Relaxed structures: CoPdSi2

Films of CoPdSi2 with (001) faces were cut to different thicknesses. Each has the bulk's composition, and bare surfaces. The in-plane lattice was held at the bulk's, and all atoms relaxed.

The (001) surface of CoPdSi2 (P21), 4.7 Å film, relaxed in PBE (VASP):
8
Lattice="4.6633 0 0 0 4.64 0 0 0 16.7464" pbc="T T F"
Pd 1.867 1.989 6.874
Si 2.79 4.278 6.993
Si 4.22 1.938 7.507
Co 0.449 4.299 7.677
Co 2.781 0.64 9.069
Si 1.888 3.002 9.239
Si 0.459 0.662 9.754
Pd 4.198 2.951 9.873

The (001) surface of CoPdSi2 (P21), 9.3 Å film, relaxed in PBE (VASP):
16
Lattice="4.6633 0 0 0 4.64 0 0 0 21.398" pbc="T T F"
Si 4.117 0.983 6.614
Pd 1.837 1.754 6.699
Si 3.05 3.514 7.732
Co 0.662 4.14 7.999
Si 0.667 1.76 8.75
Co 2.954 0.814 9.002
Pd 3.882 3.169 10.175
Si 1.484 4.188 10.202
Si 3.816 0.901 11.196
Pd 1.55 1.92 11.223
Co 0.622 4.275 12.396
Si 2.998 3.329 12.648
Co 2.994 0.949 13.399
Si 0.718 1.575 13.666
Pd 4.169 3.335 14.699
Si 1.785 4.106 14.784

The (001) surface of CoPdSi2 (P21), 14.0 Å film, relaxed in PBE (VASP):
24
Lattice="4.6633 0 0 0 4.64 0 0 0 26.0496" pbc="T T F"
Si 4.192 1.12 6.541
Pd 1.905 1.808 6.74
Si 3.017 3.758 7.489
Co 0.649 4.18 7.99
Si 0.652 1.789 8.735
Co 2.994 0.817 9.027
Pd 3.928 3.194 10.235
Si 1.513 4.188 10.16
Si 3.871 0.895 11.201
Pd 1.608 1.918 11.201
Co 0.664 4.266 12.538
Si 2.986 3.409 12.629
Si 0.655 1.83 13.421
Co 2.995 0.973 13.512
Pd 3.94 3.321 14.849
Si 1.539 4.344 14.849
Pd 1.596 2.044 15.815
Si 3.845 1.051 15.889
Co 0.662 4.422 17.022
Si 2.983 3.449 17.315
Co 2.981 1.059 18.059
Si 0.686 1.481 18.561
Pd 4.237 3.431 19.309
Si 1.861 4.119 19.508
